Ba2NiCu3Si2 (P3m1)

The starting structure is a calculated one from the Open Quantum Materials Database.

Method
The DFT code relaxed the cell in r2SCAN, with the DFT code's soft PAW datasets, plane waves to 500 eV, Gaussian smearing of 0.1 eV. A copy was also relaxed with the hybrid HSE06, PBEsol and the machine-learned potential MACE-MPA-0.

Computing times, on virtual CPUs of a shared AMD EPYC server
Method | k-points | One run
r2SCAN | 11×11×4 | 2 min on 1 CPU
PBEsol | 11×11×4 | 70 s on 1 CPU
r2SCAN+rVV10 | 11×11×4 | 64 s on 1 CPU
HSE06 | 9×9×3 | 67 s on 6 CPUs
MACE-MPA-0 | n/a | under 1 s on 1 CPU
PBEsol+DMFT (w2dynamics) | 10×10×4 | not given
One run is the wall time to compute the 8-atom cell from scratch, at fixed geometry with those k-points, plus any analysis of its bands, orbitals and charges, which differs between methods. DMFT's k-points and times are for primitive cells, which can have fewer atoms, and one run covers its bands and all the iterations of its loop.

The properties listed below are for a state with no moment on Ni. HSE06 tends to make a metal's bands too wide and its moments too large, so a GGA is often nearer to measurement. The density of states is a broadened average over interpolated bands, and can be 20% or more from the value at the Fermi level itself.

Structure
The crystal is trigonal (P3m1). Its primitive cell in POSCAR format:
Ba2NiCu3Si2
1.0
4.1307 0 0
-2.0653 3.5773 0
0 0 11.2833
Si Ni Cu Ba
2 1 3 2
Direct
0.6667 0.3333 0.2543
0.6667 0.3333 0.7476
0 0 0.2735
0 0 0.7195
0.3333 0.6667 0.2165
0.3333 0.6667 0.7757
0 0 0.0011
0.3333 0.6667 0.492

Properties
Property | r2SCAN | HSE06 | PBEsol | MACE-MPA-0
Formation energy (eV/atom) | −0.330 | −0.314 | −0.332 | −0.308
Volume per atom (Å³) | 20.84 | 21.12 | 20.24 | 21.72
Bulk modulus (GPa) | 68 | 63 | 69 | 53
Density of states at E_F (states/eV per atom) | 0.40 | 0.29 | 0.42 | n/a
Shear modulus (GPa) | 28 | 28 | 29 | 25
Highest phonon at Γ (cm⁻¹) | n/a | 307 | 340 | 302

It has no band gap in r2SCAN. It has none in HSE06 either. Dynamical mean-field theory (PBEsol+DMFT in w2dynamics; U = 8.5 eV and J = 0.93 eV on Ni d) describes the paramagnet at 600 K. Such results depend on U and J. The paramagnet is a Fermi liquid. It has a mass enhancement of 1.1 and no large unscreened d moment.

Stability
At 0 K, PBEsol finds no imaginary vibration at the zone centre.